Relaxed structures: Ga4PAs3

One point defect at a time was put into Ga4PAs3: As-on-P antisite; As vacancy (site 2 of 2); Ga interstitial. The perfect cell has 32 atoms. Its lattice was held, and the atoms relaxed.

Ga4PAs3 (Pmm2), relaxed in PBEsol (VASP):
{"group": "Pmm2", "cell": {"a": 3.966, "b": 7.934, "c": 5.591}, "sites": [["As", "1b", 0, 0.5, 0.7504], ["As", "2h", 0.5, 0.246, 0.25], ["Ga", "1c", 0.5, 0, 0.5131], ["Ga", "1d", 0.5, 0.5, 0.4958], ["Ga", "2g", 0, 0.2428, 0.9954], ["P", "1a", 0, 0, 0.7498]]}

A neutral As-on-P antisite in Ga4PAs3 (Pmm2), 32-atom cell, relaxed in PBEsol (VASP):
{"group": "Fmm2", "cell": {"a": 15.864, "b": 15.868, "c": 11.181}, "sites": [["As", "4a", 0, 0, 0.1253], ["As", "8b", 0.25, 0.25, 0.1248], ["As", "8c", 0, 0.2489, 0.6249], ["As", "16e", 0.1255, 0.1235, 0.3759], ["As", "16e", 0.1256, 0.1234, 0.874], ["Ga", "8c", 0, 0.1208, 0.5023], ["Ga", "8c", 0, 0.1249, 0.9989], ["Ga", "8d", 0.1243, 0, 0.7433], ["Ga", "8d", 0.1287, 0, 0.2466], ["Ga", "16e", 0.1253, 0.2498, 0.2517], ["Ga", "16e", 0.2498, 0.1217, 0.0029], ["P", "4a", 0, 0, 0.625], ["P", "8d", 0.2488, 0, 0.625]]}

A neutral As vacancy (site 2 of 2) in Ga4PAs3 (Pmm2), 32-atom cell, spin-polarized, relaxed in PBEsol (VASP):
{"group": "Fmm2", "cell": {"a": 15.864, "b": 15.868, "c": 11.181}, "sites": [["As", "4a", 0, 0, 0.8748], ["As", "8d", 0.24, 0, 0.3814], ["As", "16e", 0.1234, 0.1225, 0.6225], ["As", "16e", 0.1262, 0.1258, 0.1271], ["Ga", "8c", 0, 0.1302, 0.7516], ["Ga", "8c", 0, 0.1333, 0.2508], ["Ga", "8d", 0.0953, 0, 0.4852], ["Ga", "8d", 0.1279, 0, 0.0009], ["Ga", "16e", 0.126, 0.248, 0.4968], ["Ga", "16e", 0.2484, 0.1254, 0.7542], ["P", "8b", 0.25, 0.25, 0.3741], ["P", "8c", 0, 0.2498, 0.3799]]}

A neutral Ga interstitial in Ga4PAs3 (Pmm2), 32-atom cell, relaxed in PBEsol (VASP):
{"group": "Fmm2", "cell": {"a": 15.864, "b": 15.868, "c": 11.181}, "sites": [["As", "4a", 0, 0, 0.3719], ["As", "4a", 0, 0, 0.8797], ["As", "8d", 0.2431, 0, 0.8673], ["As", "16e", 0.1252, 0.1275, 0.1252], ["As", "16e", 0.1263, 0.1283, 0.625], ["Ga", "4a", 0, 0, 0.6288], ["Ga", "8c", 0, 0.1278, 0.2505], ["Ga", "8c", 0, 0.1376, 0.7613], ["Ga", "8d", 0.1249, 0, 0.0054], ["Ga", "8d", 0.1345, 0, 0.4925], ["Ga", "16e", 0.1261, 0.2497, 0.9936], ["Ga", "16e", 0.2496, 0.1306, 0.2517], ["P", "8b", 0.25, 0.25, 0.3759], ["P", "8c", 0, 0.2436, 0.3814]]}
